Trigonal K2Pb3P from first principles

K2Pb3P was modelled from KBi2 (Fd-3m) by replacing Bi by Pb, then replacing 25% of the Pb by P in an ordered pattern.

How was it computed?
We optimised the atoms and lattice with plane-wave r2SCAN in VASP, keeping the symmetry. For comparison we relaxed it with PBE (Quantum ESPRESSO) and the machine-learned potential PET-OMat-S.

Computing times, on virtual CPUs of a shared server
Method | k-points | One run
r2SCAN (VASP) | 7×7×7 | not given
r2SCAN (GPAW) | 7×7×7 | 3.1 min on 8 CPUs
PBE (Quantum ESPRESSO) | 7×7×7 | not given
r2SCAN+rVV10 (VASP) | 7×7×7 | not given
PET-OMat-S | n/a | under 1 s on 1 CPU
One run is the wall time to compute the 6-atom cell from scratch, at fixed geometry with those k-points, plus any analysis of its bands, orbitals and charges, which differs between methods.

A machine-learned potential finds that this structure, once disturbed, distorts and gains at least 56 meV per atom. The density of states is a broadened average over interpolated bands, and can be 20% or more from the value at the Fermi level itself. The formation energy's elemental references include orthorhombic P.

Where are the atoms?
data_K2Pb3P
_symmetry_space_group_name_H-M 'R-3m'
_symmetry_Int_Tables_number 166
_cell_length_a 6.522
_cell_length_b 6.522
_cell_length_c 15.344
_cell_angle_alpha 90
_cell_angle_beta 90
_cell_angle_gamma 120
loop_
_atom_site_label
_atom_site_fract_x
_atom_site_fract_y
_atom_site_fract_z
K1 0 0 0.3727
P1 0 0 0
Pb1 0 0.5 0.5

What does the calculation predict?
Formation energy (eV/atom): r2SCAN gives −0.197, PBE gives −0.120, PET-OMat-S gives −0.099
Volume per atom (Å³): r2SCAN gives 31.40, PBE gives 32.37, PET-OMat-S gives 33.13
Bulk modulus (GPa): PET-OMat-S gives 26
Density of states within 0.4 eV of E_F (states/eV per atom): r2SCAN gives 0.39, PBE gives 0.43

It has no band gap in r2SCAN, and the states at the Fermi level are mainly Pb p. With 9×9×9 k-points in place of 7×7×7, r2SCAN gives a density of states within 0.4 eV of E_F of 0.33 states/eV per atom.

What is known of its stability?
At 0 K, local-orbital LDA in the program SIESTA finds it unstable, with imaginary vibration at the zone centre (down to 107i cm⁻¹).